Relaxed structures: SnTe2

Biaxial strain was applied to SnTe2 in the (111) plane. Positive strain is tensile. The atoms and the rest of the lattice relaxed, so that the only stress is the imposed one.

SnTe2 (Pa-3), relaxed in AM05 (VASP):
{"group": "Pa-3", "cell": {"a": 7.516}, "sites": [["Sn", "4b", 0, 0, 0.5], ["Te", "8c", 0.1067, 0.1067, 0.1067]]}

SnTe2 (Pa-3), relaxed in HSE06 (our DFT code):
{"group": "Pa-3", "cell": {"a": 7.605}, "sites": [["Sn", "4b", 0, 0, 0.5], ["Te", "8c", 0.1044, 0.1044, 0.1044]]}

SnTe2 (Pa-3), -3% biaxial strain in the (111) plane, relaxed in r2SCAN (our DFT code):
{"group": "R-3", "cell": {"a": 10.427, "c": 13.775}, "sites": [["Sn", "3b", 0, 0, 0.5], ["Sn", "9d", 0, 0.5, 0.5], ["Te", "6c", 0, 0, 0.1014], ["Te", "18f", 0.0208, 0.2613, 0.3644]]}

SnTe2 (Pa-3), -3% biaxial strain in the (111) plane, relaxed in PBEsol (our DFT code):
{"group": "R-3", "cell": {"a": 10.252, "c": 13.619}, "sites": [["Sn", "3b", 0, 0, 0.5], ["Sn", "9d", 0, 0.5, 0.5], ["Te", "6c", 0, 0, 0.1027], ["Te", "18f", 0.0174, 0.2602, 0.3645]]}

SnTe2 (Pa-3), -3% biaxial strain in the (111) plane, relaxed in HSE06 (our DFT code):
{"group": "R-3", "cell": {"a": 10.432, "c": 13.761}, "sites": [["Sn", "3b", 0, 0, 0.5], ["Sn", "9d", 0, 0.5, 0.5], ["Te", "6c", 0, 0, 0.0998], ["Te", "18f", 0.0218, 0.2618, 0.3639]]}

SnTe2 (Pa-3), -1.5% biaxial strain in the (111) plane, relaxed in r2SCAN (our DFT code):
{"group": "R-3", "cell": {"a": 10.589, "c": 13.478}, "sites": [["Sn", "3b", 0, 0, 0.5], ["Sn", "9d", 0, 0.5, 0.5], ["Te", "6c", 0, 0, 0.1033], ["Te", "18f", 0.0234, 0.2622, 0.3663]]}

SnTe2 (Pa-3), -1.5% biaxial strain in the (111) plane, relaxed in PBEsol (our DFT code):
{"group": "R-3", "cell": {"a": 10.41, "c": 13.289}, "sites": [["Sn", "3b", 0, 0, 0.5], ["Sn", "9d", 0, 0.5, 0.5], ["Te", "6c", 0, 0, 0.1051], ["Te", "18f", 0.0202, 0.2609, 0.3667]]}

SnTe2 (Pa-3), -1.5% biaxial strain in the (111) plane, relaxed in HSE06 (our DFT code):
{"group": "R-3", "cell": {"a": 10.593, "c": 13.477}, "sites": [["Sn", "3b", 0, 0, 0.5], ["Sn", "9d", 0, 0.5, 0.5], ["Te", "6c", 0, 0, 0.102], ["Te", "18f", 0.0246, 0.2628, 0.3659]]}

SnTe2 (Pa-3), +1.5% biaxial strain in the (111) plane, relaxed in r2SCAN (our DFT code):
{"group": "R-3", "cell": {"a": 10.911, "c": 12.85}, "sites": [["Sn", "3a", 0, 0, 0], ["Sn", "9e", 0, 0.5, 0], ["Te", "6c", 0, 0, 0.3921], ["Te", "18f", 0.0289, 0.264, 0.8709]]}

SnTe2 (Pa-3), +1.5% biaxial strain in the (111) plane, relaxed in PBEsol (our DFT code):
{"group": "R-3", "cell": {"a": 10.727, "c": 12.592}, "sites": [["Sn", "3a", 0, 0, 0], ["Sn", "9e", 0, 0.5, 0], ["Te", "6c", 0, 0, 0.3895], ["Te", "18f", 0.0261, 0.2623, 0.872]]}

SnTe2 (Pa-3), +1.5% biaxial strain in the (111) plane, relaxed in HSE06 (our DFT code):
{"group": "R-3", "cell": {"a": 10.916, "c": 12.846}, "sites": [["Sn", "3a", 0, 0, 0], ["Sn", "9e", 0, 0.5, 0], ["Te", "6c", 0, 0, 0.3929], ["Te", "18f", 0.0304, 0.2647, 0.8707]]}

SnTe2 (Pa-3), +3% biaxial strain in the (111) plane, relaxed in r2SCAN (our DFT code):
{"group": "R-3", "cell": {"a": 11.072, "c": 12.539}, "sites": [["Sn", "3a", 0, 0, 0], ["Sn", "9e", 0, 0.5, 0], ["Te", "6c", 0, 0, 0.3895], ["Te", "18f", 0.0316, 0.2649, 0.8734]]}

SnTe2 (Pa-3), +3% biaxial strain in the (111) plane, relaxed in PBEsol (our DFT code):
{"group": "R-3", "cell": {"a": 10.886, "c": 12.233}, "sites": [["Sn", "3a", 0, 0, 0], ["Sn", "9e", 0, 0.5, 0], ["Te", "6c", 0, 0, 0.3863], ["Te", "18f", 0.0291, 0.2631, 0.8751]]}

SnTe2 (Pa-3), +3% biaxial strain in the (111) plane, relaxed in AM05 (VASP):
{"group": "R-3", "cell": {"a": 10.948, "c": 12.326}, "sites": [["Sn", "3a", 0, 0, 0], ["Sn", "9e", 0, 0.5, 0], ["Te", "6c", 0, 0, 0.3874], ["Te", "18f", 0.0301, 0.2636, 0.8746]]}

SnTe2 (Pa-3), +3% biaxial strain in the (111) plane, relaxed in HSE06 (our DFT code):
{"group": "R-3", "cell": {"a": 11.077, "c": 12.516}, "sites": [["Sn", "3a", 0, 0, 0], ["Sn", "9e", 0, 0.5, 0], ["Te", "6c", 0, 0, 0.39], ["Te", "18f", 0.0332, 0.2657, 0.8736]]}

SnTe2 (Pa-3), +3% biaxial strain in the (111) plane, other dimensions held, relaxed in r2SCAN (our DFT code):
{"group": "R-3", "cell": {"a": 11.072, "c": 13.166}, "sites": [["Sn", "3a", 0, 0, 0], ["Sn", "9e", 0, 0.5, 0], ["Te", "6c", 0, 0, 0.3946], ["Te", "18f", 0.0306, 0.2649, 0.8696]]}

SnTe2 (Pa-3), +3% biaxial strain in the (111) plane, other dimensions held, relaxed in PBEsol (our DFT code):
{"group": "R-3", "cell": {"a": 10.886, "c": 12.944}, "sites": [["Sn", "3a", 0, 0, 0], ["Sn", "9e", 0, 0.5, 0], ["Te", "6c", 0, 0, 0.3925], ["Te", "18f", 0.0279, 0.2634, 0.8703]]}

SnTe2 (Pa-3), +3% biaxial strain in the (111) plane, other dimensions held, relaxed in HSE06 (our DFT code):
{"group": "R-3", "cell": {"a": 11.077, "c": 13.172}, "sites": [["Sn", "3a", 0, 0, 0], ["Sn", "9e", 0, 0.5, 0], ["Te", "6c", 0, 0, 0.3953], ["Te", "18f", 0.0317, 0.2656, 0.8693]]}
